Relaxed structures: CrIr2

One point defect at a time was put into CrIr2: Ir-on-Cr antisite (site 2 of 2); Ir vacancy (13-fold site); Ir vacancy (12-fold site). The perfect cell has 27 atoms. Its lattice was held, and the atoms relaxed.

CrIr2 (P-62m), relaxed in r2SCAN:
{"group": "P-62m", "cell": {"a": 7.161, "c": 2.697}, "sites": [["Cr", "1a", 0, 0, 0], ["Cr", "2d", "1/3", "2/3", 0.5], ["Ir", "3f", 0, 0.6379, 0], ["Ir", "3g", 0, 0.2982, 0.5]]}

CrIr2 (P-62m), relaxed in r2SCAN+rVV10:
{"group": "P-62m", "cell": {"a": 7.142, "c": 2.689}, "sites": [["Cr", "1a", 0, 0, 0], ["Cr", "2d", "1/3", "2/3", 0.5], ["Ir", "3f", 0, 0.3622, 0], ["Ir", "3g", 0, 0.7017, 0.5]]}

A neutral Ir-on-Cr antisite (site 2 of 2) in CrIr2 (P-62m), 27-atom cell, relaxed in r2SCAN:
{"group": "P-6", "cell": {"a": 7.161, "c": 8.09}, "sites": [["Cr", "1b", 0, 0, 0.5], ["Cr", "1e", "2/3", "1/3", 0], ["Cr", "2g", 0, 0, 0.1685], ["Cr", "2h", "1/3", "2/3", 0.3314], ["Cr", "2i", "2/3", "1/3", 0.3378], ["Ir", "1c", "1/3", "2/3", 0], ["Ir", "3j", 0.2979, 0.2891, 0], ["Ir", "3k", 0.0057, 0.365, 0.5], ["Ir", "6l", 0.2991, 0.2973, 0.3336], ["Ir", "6l", 0.3647, 0.0072, 0.1699]]}

A neutral Ir-on-Cr antisite (site 2 of 2) in CrIr2 (P-62m), 27-atom cell, relaxed in PBEsol:
{"group": "P-6", "cell": {"a": 7.137, "c": 8.054}, "sites": [["Cr", "1b", 0, 0, 0.5], ["Cr", "1e", "2/3", "1/3", 0], ["Cr", "2g", 0, 0, 0.1684], ["Cr", "2h", "1/3", "2/3", 0.332], ["Cr", "2i", "2/3", "1/3", 0.3365], ["Ir", "1c", "1/3", "2/3", 0], ["Ir", "3j", 0.2984, 0.2896, 0], ["Ir", "3k", 0.0042, 0.3645, 0.5], ["Ir", "6l", 0.2992, 0.2977, 0.3336], ["Ir", "6l", 0.3644, 0.0066, 0.1698]]}

A neutral Ir-on-Cr antisite (site 2 of 2) in CrIr2 (P-62m), 27-atom cell, relaxed in r2SCAN+rVV10:
{"group": "P-6", "cell": {"a": 7.142, "c": 8.066}, "sites": [["Cr", "1b", 0, 0, 0.5], ["Cr", "1e", "2/3", "1/3", 0], ["Cr", "2g", 0, 0, 0.1686], ["Cr", "2h", "1/3", "2/3", 0.3316], ["Cr", "2i", "2/3", "1/3", 0.3376], ["Ir", "1c", "1/3", "2/3", 0], ["Ir", "3j", 0.2979, 0.2892, 0], ["Ir", "3k", 0.0054, 0.3649, 0.5], ["Ir", "6l", 0.2992, 0.2975, 0.3335], ["Ir", "6l", 0.3647, 0.007, 0.1698]]}

A neutral Ir vacancy (13-fold site) in CrIr2 (P-62m), 27-atom cell, relaxed in r2SCAN:
{"group": "Amm2", "cell": {"a": 8.09, "b": 12.404, "c": 7.161}, "sites": [["Cr", "2a", 0, 0, 0.9926], ["Cr", "4c", 0.3308, 0, 0], ["Cr", "4e", 0.5, 0.1679, 0.4997], ["Cr", "8f", 0.1606, 0.1663, 0.5019], ["Ir", "2b", 0.5, 0, 0.298], ["Ir", "4c", 0.1637, 0, 0.3016], ["Ir", "4c", 0.3317, 0, 0.637], ["Ir", "4d", 0, 0.1806, 0.1812], ["Ir", "4e", 0.5, 0.1485, 0.8513], ["Ir", "8f", 0.1629, 0.1485, 0.8469], ["Ir", "8f", 0.3345, 0.1802, 0.1838]]}

A neutral Ir vacancy (13-fold site) in CrIr2 (P-62m), 27-atom cell, relaxed in PBEsol:
{"group": "Amm2", "cell": {"a": 8.054, "b": 12.361, "c": 7.137}, "sites": [["Cr", "2a", 0, 0, 0.0074], ["Cr", "4c", 0.3304, 0, 0.9997], ["Cr", "4e", 0.5, 0.1678, 0.5003], ["Cr", "8f", 0.1611, 0.1664, 0.4981], ["Ir", "2b", 0.5, 0, 0.7019], ["Ir", "4c", 0.1639, 0, 0.6982], ["Ir", "4c", 0.3317, 0, 0.363], ["Ir", "4d", 0, 0.1804, 0.8182], ["Ir", "4e", 0.5, 0.1487, 0.1487], ["Ir", "8f", 0.1629, 0.1488, 0.1531], ["Ir", "8f", 0.3344, 0.1804, 0.8168]]}

A neutral Ir vacancy (13-fold site) in CrIr2 (P-62m), 27-atom cell, relaxed in r2SCAN+rVV10:
{"group": "Amm2", "cell": {"a": 8.066, "b": 12.371, "c": 7.142}, "sites": [["Cr", "2a", 0, 0, 0.0076], ["Cr", "4c", 0.3308, 0, 0.9998], ["Cr", "4e", 0.5, 0.1679, 0.5003], ["Cr", "8f", 0.1605, 0.1661, 0.498], ["Ir", "2b", 0.5, 0, 0.7018], ["Ir", "4c", 0.1637, 0, 0.6983], ["Ir", "4c", 0.3315, 0, 0.363], ["Ir", "4d", 0, 0.1805, 0.819], ["Ir", "4e", 0.5, 0.1486, 0.1487], ["Ir", "8f", 0.1629, 0.1485, 0.1531], ["Ir", "8f", 0.3345, 0.1803, 0.8163]]}

A neutral Ir vacancy (12-fold site) in CrIr2 (P-62m), 27-atom cell, relaxed in r2SCAN:
{"group": "Amm2", "cell": {"a": 8.09, "b": 12.404, "c": 7.161}, "sites": [["Cr", "2a", 0, 0, 0.0012], ["Cr", "4c", 0.3417, 0, 0.0094], ["Cr", "4e", 0.5, 0.1611, 0.4918], ["Cr", "8f", 0.1689, 0.1654, 0.5004], ["Ir", "2a", 0, 0, 0.6393], ["Ir", "4c", 0.1769, 0, 0.2971], ["Ir", "4c", 0.3373, 0, 0.6379], ["Ir", "4d", 0, 0.1792, 0.1873], ["Ir", "4e", 0.5, 0.1498, 0.8496], ["Ir", "8f", 0.1657, 0.1492, 0.8529], ["Ir", "8f", 0.3363, 0.1835, 0.1753]]}

A neutral Ir vacancy (12-fold site) in CrIr2 (P-62m), 27-atom cell, relaxed in PBEsol:
{"group": "Amm2", "cell": {"a": 8.054, "b": 12.361, "c": 7.137}, "sites": [["Cr", "2b", 0.5, 0, 0.9985], ["Cr", "4c", 0.1597, 0, 0.9909], ["Cr", "4d", 0, 0.1607, 0.5087], ["Cr", "8f", 0.3311, 0.1654, 0.4997], ["Ir", "2b", 0.5, 0, 0.3604], ["Ir", "4c", 0.1632, 0, 0.3612], ["Ir", "4c", 0.3235, 0, 0.702], ["Ir", "4d", 0, 0.1499, 0.1502], ["Ir", "4e", 0.5, 0.1796, 0.8132], ["Ir", "8f", 0.164, 0.1839, 0.825], ["Ir", "8f", 0.3343, 0.1494, 0.1472]]}

A neutral Ir vacancy (12-fold site) in CrIr2 (P-62m), 27-atom cell, relaxed in r2SCAN+rVV10:
{"group": "Amm2", "cell": {"a": 8.066, "b": 12.371, "c": 7.142}, "sites": [["Cr", "2a", 0, 0, 0.9986], ["Cr", "4c", 0.3422, 0, 0.9904], ["Cr", "4e", 0.5, 0.1607, 0.5086], ["Cr", "8f", 0.1688, 0.1655, 0.4995], ["Ir", "2a", 0, 0, 0.3608], ["Ir", "4c", 0.1769, 0, 0.7026], ["Ir", "4c", 0.3372, 0, 0.3619], ["Ir", "4d", 0, 0.1794, 0.8129], ["Ir", "4e", 0.5, 0.1501, 0.1507], ["Ir", "8f", 0.1657, 0.1492, 0.147], ["Ir", "8f", 0.3363, 0.1835, 0.8246]]}
